Relaxed structures: Ti3N

In Ti3N, every Ti atom was replaced by V, Zr or W. Each began in the structure of Ti3N, and the atoms and the lattice relaxed within its symmetry.

Ti3N (P6322), relaxed in PBEsol (VASP):
{"group": "P6_322", "cell": {"a": 5.092, "c": 4.796}, "sites": [["N", "2d", "1/3", "2/3", 0.75], ["Ti", "6g", 0, 0.3456, 0.5]]}

V3N (P6322), unstable to distortion according to a learned potential, relaxed in r2SCAN (VASP):
{"group": "P6_322", "cell": {"a": 4.805, "c": 4.56}, "sites": [["N", "2d", "1/3", "2/3", 0.75], ["V", "6g", 0, 0.335, 0.5]]}

Zr3N (P6322), relaxed in r2SCAN (VASP):
{"group": "P6_322", "cell": {"a": 5.666, "c": 5.272}, "sites": [["N", "2d", "1/3", "2/3", 0.75], ["Zr", "6g", 0, 0.3492, 0.5]]}

Zr3N (P6322), relaxed in PBEsol (VASP):
{"group": "P6_322", "cell": {"a": 5.605, "c": 5.221}, "sites": [["N", "2d", "1/3", "2/3", 0.75], ["Zr", "6g", 0, 0.3484, 0.5]]}

W3N (P6322), relaxed in r2SCAN (VASP):
{"group": "P6_322", "cell": {"a": 5.088, "c": 4.74}, "sites": [["N", "2d", "1/3", "2/3", 0.75], ["W", "6g", 0, 0.3197, 0.5]]}

W3N (P6322), relaxed in PBEsol (VASP):
{"group": "P6_322", "cell": {"a": 5.063, "c": 4.724}, "sites": [["N", "2d", "1/3", "2/3", 0.75], ["W", "6g", 0, 0.3216, 0.5]]}

Zr3N (P6322), held on the lattice of Ti3N, relaxed in r2SCAN (VASP):
{"group": "P6_322", "cell": {"a": 5.143, "c": 4.831}, "sites": [["N", "2d", "1/3", "2/3", 0.75], ["Zr", "6g", 0, 0.3321, 0.5]]}

Zr3N (P6322), held on the lattice of Ti3N, relaxed in PBEsol (VASP):
{"group": "P6_322", "cell": {"a": 5.092, "c": 4.796}, "sites": [["N", "2d", "1/3", "2/3", 0.75], ["Zr", "6g", 0, 0.3301, 0.5]]}
